Relaxed structures: Mg2Zr2Zn

Films of Mg2Zr2Zn were cut with (001) or (101) faces. Each has the bulk's composition, and bare surfaces. Indices refer to the conventional cell of the ordered crystal (I4/mmm). The in-plane lattice was held at the bulk's, and all atoms relaxed.

Mg2Zr2Zn (I4/mmm), relaxed in PBEsol:
{"group": "I4/mmm", "cell": {"a": 3.128, "c": 20.513}, "sites": [["Mg", "4e", 0, 0, 0.1966], ["Zn", "2a", 0, 0, 0], ["Zr", "4e", 0, 0, 0.4115]]}

Mg2Zr2Zn (I4/mmm), relaxed in r2SCAN+D3(BJ):
{"group": "I4/mmm", "cell": {"a": 3.147, "c": 20.321}, "sites": [["Mg", "4e", 0, 0, 0.1983], ["Zn", "2a", 0, 0, 0], ["Zr", "4e", 0, 0, 0.4103]]}

The (001) surface of Mg2Zr2Zn (I4/mmm), 10.3 Å film, relaxed in r2SCAN:
5
Lattice="3.1676 0 0 0 3.1676 0 0 0 21.0672" pbc="T T F"
Mg 1.584 1.584 6.571
Zr 0 0 8.709
Zn 1.584 1.584 10.534
Zr 0 0 12.359
Mg 1.584 1.584 14.496

The (001) surface of Mg2Zr2Zn (I4/mmm), 10.3 Å film, relaxed in PBEsol:
5
Lattice="3.1283 0 0 0 3.1283 0 0 0 21.0672" pbc="T T F"
Mg 1.564 1.564 6.581
Zr 0 0 8.72
Zn 1.564 1.564 10.534
Zr 0 0 12.347
Mg 1.564 1.564 14.486

The (001) surface of Mg2Zr2Zn (I4/mmm), 10.3 Å film, relaxed in r2SCAN+D3(BJ):
5
Lattice="3.1476 0 0 0 3.1476 0 0 0 21.0672" pbc="T T F"
Mg 1.574 1.574 6.566
Zr 0 0 8.708
Zn 1.574 1.574 10.534
Zr 0 0 12.359
Mg 1.574 1.574 14.501

The (101) surface of Mg2Zr2Zn (I4/mmm), 9.3 Å film, relaxed in r2SCAN:
15
Lattice="3.1676 0 0 -1.5838 10.3798 0 0 0 21.7308" pbc="T T F"
Zr 1.584 1.296 6.783
Mg 1.584 6.121 7.095
Zn 1.584 9.673 7.912
Mg 0 3.601 8.162
Zr 0 7.767 9.195
Zr 1.584 1.187 9.599
Mg 1.584 5.323 10.22
Zn 1.584 9.436 10.865
Mg 0 3.169 11.511
Zr 0 7.305 12.132
Zr 1.584 0.726 12.536
Mg 1.584 4.892 13.568
Zn 1.584 9.199 13.819
Mg 0 2.371 14.636
Zr 0 7.196 14.948

The (101) surface of Mg2Zr2Zn (I4/mmm), 9.3 Å film, relaxed in PBEsol:
15
Lattice="3.1283 0 0 -1.5641 10.3751 0 0 0 21.7308" pbc="T T F"
Zr 1.564 1.27 6.824
Mg 1.564 6.178 7.13
Zn 1.564 9.636 7.936
Mg 0 3.584 8.168
Zr 0 7.752 9.243
Zr 1.564 1.167 9.594
Mg 1.564 5.334 10.246
Zn 1.564 9.432 10.865
Mg 0 3.155 11.485
Zr 0 7.322 12.136
Zr 1.564 0.736 12.488
Mg 1.564 4.904 13.562
Zn 1.564 9.227 13.795
Mg 0 2.31 14.601
Zr 0 7.218 14.907

The (101) surface of Mg2Zr2Zn (I4/mmm), 9.3 Å film, relaxed in r2SCAN+D3(BJ):
15
Lattice="3.1476 0 0 -1.5738 10.2809 0 0 0 21.7308" pbc="T T F"
Zr 1.574 1.313 6.769
Mg 1.574 6.078 7.081
Zn 1.574 9.582 7.894
Mg 0 3.594 8.173
Zr 0 7.688 9.194
Zr 1.574 1.183 9.592
Mg 1.574 5.269 10.224
Zn 1.574 9.346 10.865
Mg 0 3.142 11.506
Zr 0 7.229 12.139
Zr 1.574 0.723 12.537
Mg 1.574 4.817 13.558
Zn 1.574 9.111 13.837
Mg 0 2.334 14.65
Zr 0 7.099 14.962
